Trigonal RbCu3O2 from first principles

The starting structure is a calculated one, made by putting other elements into a structure from the Materials Project or the Crystallography Open Database and relaxing it with the learned potential PET-OMat.

HSE06: hybrid DFT (VASP), gave the structure
r2SCAN: meta-GGA DFT (VASP), relaxed for itself

Computing times, on virtual CPUs of a shared Intel Xeon server
Method | k-points | One run
HSE06 (VASP) | 4×4×4 | 7.9 min on 16 CPUs
r2SCAN (VASP) | 6×6×5 | 4.6 min on 1 CPU
LAK (VASP) | 6×6×5 | 6.6 min on 1 CPU
TASK (VASP) | 6×6×5 | 24 min on 1 CPU
PBE0-1/3 (VASP) | 3×3×3 | 4.4 min on 2 CPUs
One run is the wall time to compute the 6-atom cell from scratch, at fixed geometry with those k-points, plus any analysis of its bands, orbitals and charges, which differs between methods. Semilocal runs correct the energies, forces and stresses of HSE06 (VASP) for a coarse k-mesh, and a single run's time leaves them out.

For the thermal conductivity, force constants were fitted to randomly displaced supercells, with k-meshes of their own, for the phonons' Boltzmann equation with three-phonon, four-phonon and isotope scattering. The crystal is perfect, ordered and at its 0 K volume, and conduction and scattering by electrons are left out. With r2SCAN or PBEsol, half of about 90 measured crystals came within a fifth and nine in ten within a factor of 2, not counting the softest and most anharmonic, for which no value is given. Heat that tunnels between modes is added, by Wigner's formula. Where no program gave Born charges under r2SCAN, PBEsol's were used, which in eleven tests changed a value by up to 4%. Where vibrations are sensitive to thermal motion, as here, PBEsol has typically come out a sixth too low. The HSE06 k-mesh is coarse, which can put its gap about 0.05 eV off.

The crystal is trigonal (P-3m1). Its primitive cell in JSON:
{"lattice_angstrom": [[5.2453, 0.0, 0.0], [-2.6227, 4.5426, 0.0], [0.0, 0.0, 5.3355]], "species": ["O", "O", "Cu", "Cu", "Cu", "Rb"], "fractional": [[0.3333, 0.6667, 0.3051], [0.6667, 0.3333, 0.6949], [0.5, 0.0, 0.5], [0.0, 0.5, 0.5], [0.5, 0.5, 0.5], [0.0, 0.0, 0.0]]}

At 0 K, PBEsol in the program VASP finds no imaginary vibration at the zone centre, though the machine-learned potential MACE-MPA-0 finds a vibration that is very soft or unstable.

Property | Method and value
Band gap (eV) | HSE06 gives 2.78, r2SCAN gives 1.61
Formation energy (eV/atom) | HSE06 gives −0.783, r2SCAN gives −0.803
Volume per atom (Å³) | HSE06 gives 21.19, r2SCAN gives 19.43
Mean lattice thermal conductivity at 300 K (W/(m K)) | r2SCAN gives 1.07

In HSE06 the gap is indirect; the valence edge is mainly Cu d. PBE0-1/3 typically makes a semiconductor's gap 1.1 eV too wide. The hybrid PBE0-1/3 in the program VASP disagrees on the band gap, giving 4.18 eV.